Hf3Se3S2Te (P1)

This crystal was built from Hf3Se5Te (R3; itself made from HfSe2 by substitution) by replacing 40% of the Se by S in an ordered pattern.

Structure relaxed by HSE06+D3 in the program VASP. Relaxed separately: r2SCAN+D3(BJ) (our DFT code) and the machine-learned potential PET-OMat-S+D3(BJ).

Computing times, on virtual CPUs of a shared AMD EPYC server
Method | k-points | One run
HSE06+D3 (VASP) | 2×2×2 | not given
r2SCAN+D3(BJ) (our DFT code) | 5×5×5 | 3.6 min on 1 CPU
r2SCAN+rVV10 (VASP) | 5×5×5 | not given
r2SCANh (VASP) | 3×3×3 | not given
PET-OMat-S+D3(BJ) | n/a | under 1 s on 1 CPU
One run is the wall time to compute the 9-atom cell from scratch, at fixed geometry with those k-points, plus any analysis of its bands, orbitals and charges, which differs between methods. Semilocal runs correct the energies, forces and stresses of HSE06+D3 (VASP) for a coarse k-mesh, and a single run's time leaves them out.

Spin-orbit coupling is left out of the properties listed below, though the crystal holds Te. The formation energy's elemental references include the S8 molecule. HSE06+D3 (VASP): In tests on layered crystals, this functional mostly had a layer's own lattice within 1%, but put the layers 2 to 3% too far apart. The HSE06+D3 k-mesh is coarse, which can put its gap about 0.1 eV off.

The crystal is triclinic, P1 (No. 1), with a = 6.451 Å, b = 6.453 Å, c = 7.387 Å, α = 89.2°, β = 64.5°, γ = 60.0°. Its sites are S (0.519, 0.403, 0.218), (0.138, 0.933, 0.791); Se (0.177, 0.079, 0.247), (0.821, 0.595, 0.762), (0.843, 0.736, 0.247); Te (0.513, 0.247, 0.718); Hf (0.672, 0.000, 0.005), (0.329, 0.673, 0.007), (0.988, 0.332, 0.006).

At 0 K, HSE06+D3 finds no imaginary vibration at the zone centre.

Property | Method and value
Band gap (eV) | HSE06+D3 gives 1.07, r2SCAN+D3(BJ) gives 0.74
Formation energy (eV/atom) | r2SCAN+D3(BJ) gives −1.563, PET-OMat-S+D3(BJ) gives −1.367
Volume per atom (Å³) | HSE06+D3 gives 25.81, r2SCAN+D3(BJ) gives 25.64, PET-OMat-S+D3(BJ) gives 24.46
Bulk modulus (GPa) | PET-OMat-S+D3(BJ) gives 33

In HSE06+D3 the gap is indirect; the valence edge is mainly Se p and Te p; the conduction edge is mainly Hf d. LDA in the program GPAW disagrees on the band gap, giving 0.31 eV. Local-orbital rev-vdW-DF2 in the program CP2K disagrees on the band gap, giving 0.42 eV.